Orthorhombic SrLaCd2Si2 from first principles

This crystal was modelled from SrLaZn2Si2 (P-3m1) by rearranging the Sr and La atoms into a pattern of space group P2/m, then replacing Zn by Cd.

How was it computed?
r2SCAN: meta-GGA DFT (VASP), gave the structure
HSE06: hybrid DFT (VASP), at the r2SCAN geometry
PBEsol: plane-wave DFT (VASP), relaxed for itself
SevenNet-l3i5: machine-learned potential, relaxed for itself

Computing times, on virtual CPUs of a shared Intel Xeon server
Method | k-points | One run
r2SCAN (VASP) | 4×8×5 | not given
r2SCAN (GPAW) | 4×8×5 | 15 min on 8 CPUs
PBEsol (VASP) | 4×8×5 | not given
TM (VASP) | 4×8×5 | not given
r2SCAN+rVV10 (VASP) | 4×8×5 | not given
HSE06 (VASP) | 4×8×6 | not given
SevenNet-l3i5 | n/a | under 1 s on 1 CPU
One run is the wall time to compute the 12-atom cell from scratch, at fixed geometry with those k-points, plus any analysis of its bands, orbitals and charges, which differs between methods. HSE06 (VASP) takes its exact exchange from every second k-point along each axis.

HSE06 tends to make a metal's bands too wide and its moments too large, so a GGA is often nearer to measurement. The density of states is a broadened average over interpolated bands, and can be 20% or more from the value at the Fermi level itself.

What does the calculation predict?
Method | Formation energy (eV/atom) | Volume per atom (Å³) | Bulk modulus (GPa) | Density of states within 0.4 eV of E_F (states/eV per atom)
r2SCAN | −0.480 | 25.75 | n/a | 0.50
HSE06 | n/a | n/a | n/a | 0.45
PBEsol | −0.431 | 24.74 | n/a | 0.53
SevenNet-l3i5 | −0.434 | 25.73 | 45 | n/a

It has no band gap in r2SCAN. It has none in HSE06 either.

What is known of its stability?
At 0 K, SevenNet-l3i5 finds it unstable, with imaginary vibration at the zone centre (down to 27i cm⁻¹).

Where are the atoms?
The crystal is orthorhombic (Pmma). Its primitive cell in extended XYZ format, in Å:
12
Lattice="0 0 -8.8358 -4.4918 0 0 0 7.7861 0" pbc="T T T"
Si -2.246 6.446 -2.209
Si 0 2.636 -2.209
Si 0 5.15 -6.627
Si -2.246 1.34 -6.627
Cd -2.246 6.504 -6.627
Cd 0 2.586 -6.627
Cd 0 5.2 -2.209
Cd -2.246 1.282 -2.209
Sr 0 0 0
Sr 0 0 -4.418
La -2.246 3.893 0
La -2.246 3.893 -4.418